Crystal record: Nb2MnCoSb2 (R3m)

The starting structure is that of NbFeSb (F-43m), with Fe replaced by equal parts of Mn and Co in one ordered arrangement.

Method
We optimised the atoms and lattice with plane-wave PBE in VASP, keeping the symmetry. We then ran r2SCAN (VASP) on the result. For comparison we relaxed it with the machine-learned potential SevenNet-0.

Computing times, on virtual CPUs of a shared server
Method | k-points | One run
PBE (VASP) | 7×7×7 | 2.1 min on 1 CPU
r2SCAN (VASP) | 7×7×7 | 7.8 min on 2 CPUs
SevenNet-0 | n/a | under 1 s on 1 CPU
One run is the wall time to compute the 6-atom cell from scratch, at fixed geometry with those k-points, plus any analysis of its bands, orbitals and charges, which differs between methods.

The properties listed below are for a state with no moment on Co or Mn. The formation energy's elemental references include antiferromagnetic fcc Mn.

Structure
The crystal is trigonal (R3m). Its primitive cell in JSON:
{"lattice_angstrom": [[-2.1205, 0.0, 3.6728], [4.241, 0.0, 0.0], [0.0, 6.8582, -2.4485]], "species": ["Mn", "Co", "Nb", "Nb", "Sb", "Sb"], "fractional": [[0.2453, 0.1227, 0.368], [0.2525, 0.6263, 0.8788], [0.0035, 0.0018, 0.0053], [0.9972, 0.4986, 0.4959], [0.5032, 0.7516, 0.2547], [0.4982, 0.2491, 0.7473]]}

Properties
Property | Method and value
Band gap (eV) | PBE gives 0.30, r2SCAN gives 0.44
Formation energy (eV/atom) | PBE gives −0.321, SevenNet-0 gives −0.117
Volume per atom (Å³) | PBE gives 17.80, SevenNet-0 gives 17.90
Bulk modulus (GPa) | PBE gives 160, SevenNet-0 gives 152
Harmonic-mean electron mass (m_e) | PBE gives 0.297, r2SCAN gives 0.308

In PBE the gap is direct; the valence edge is mainly Mn d; the conduction edge is mainly Nb d.

Stability
At 0 K, PBE finds no imaginary vibration at the zone centre.